SmRe2Fe10 (Immm)

The starting structure is Materials Project mp-1219361.

VASP relaxed the atoms and the lattice in PBE, with PBE PAW potentials (Fe_pv, Sm_3, Re), a 520 eV cutoff, Gaussian smearing of 0.1 eV and 6×6×6 k-points along the computed cell's own vectors. The spins are collinear and spin–orbit coupling is left out, so no moment has an orbital part. An atom's moment is the part within a sphere round it, so the atoms' moments needn't add up to the cell's. In a test, such moments on V to Ni lay typically 0.2 to 0.4 μB from measured ordered moments. In a test, a search of spin orders like the one below ended with antiparallel spins for three in four known antiferromagnets, and with parallel ones for seven in eight ferromagnets.

Computing times, on virtual CPUs of a shared server
Method | k-points | Work | Runs | Total CPU time
PBE (VASP) | 6×6×6 | 1 cell of 13 atoms, relaxed | 7 | 36 h
A total includes any relaxation, mostly from another method's geometry, and further runs for band edges, spin states, other properties or references, whose cells and meshes can differ.

The 4f electrons of Sm are frozen in the core, as in Sm³⁺, so no computed moment includes theirs. By Hund's rules the free ion has 0.71 μB, from spin and orbit together, and a crystal's field can lower that. The PBE formation energy is against the pure elements, each relaxed by the same method, and has no fitted corrections. In a test on known compounds, such values lay typically 0.05 eV per atom from measured enthalpies, and over 0.18 in one case of ten. It doesn't show whether the crystal is stable against other compounds.

Net spin moment of the 13-atom cell, without the 4f electrons of Sm: PBE gives 19.25 μB
Formation energy: PBE gives −0.014 eV/atom
Volume: PBE gives 13.29 Å³ per atom

In PBE the state given has parallel spins, and no gap or one of under 0.1 eV. Its spins started with sizes of 3 μB on Fe. The crystal was first relaxed from a start with parallel spins, and one other pattern of signs was then tried at that geometry. The first state is the one given. The other had antiparallel spins that don't cancel, with a net moment of 15.03 μB for this cell, and lay 29 meV per atom of Fe above it. An order that wasn't tried may lie lower. The relaxation kept the symmetry of the atoms and their starting spins. Any distortions of under 0.02 Å were then averaged out.

The crystal is orthorhombic (Immm). Its 13-atom cell in JSON:
{"lattice_angstrom": [[-2.3433, 4.2474, 4.3386], [2.3433, -4.2474, 4.3386], [2.3433, 4.2474, -4.3386]], "species": ["Fe", "Fe", "Fe", "Fe", "Fe", "Fe", "Fe", "Fe", "Fe", "Fe", "Sm", "Re", "Re"], "fractional": [[0.2223, 0.5, 0.7223], [0.7777, 0.5, 0.2777], [0.2339, 0.7339, 0.5], [0.7661, 0.2661, 0.5], [0.0, 0.0, 0.5], [0.0, 0.5, 0.0], [0.5, 0.5, 0.5], [0.5, 0.0, 0.0], [0.6409, 0.0, 0.6409], [0.3591, 0.0, 0.3591], [0.0, 0.0, 0.0], [0.6405, 0.6405, 0.0], [0.3595, 0.3595, 0.0]]}

Spin moments in μB, without the 4f electrons of Sm, in the same order of atoms:
PBE: 2.26 2.26 1.91 1.91 1.77 1.77 1.77 1.77 2.51 2.51 −0.19 −0.32 −0.32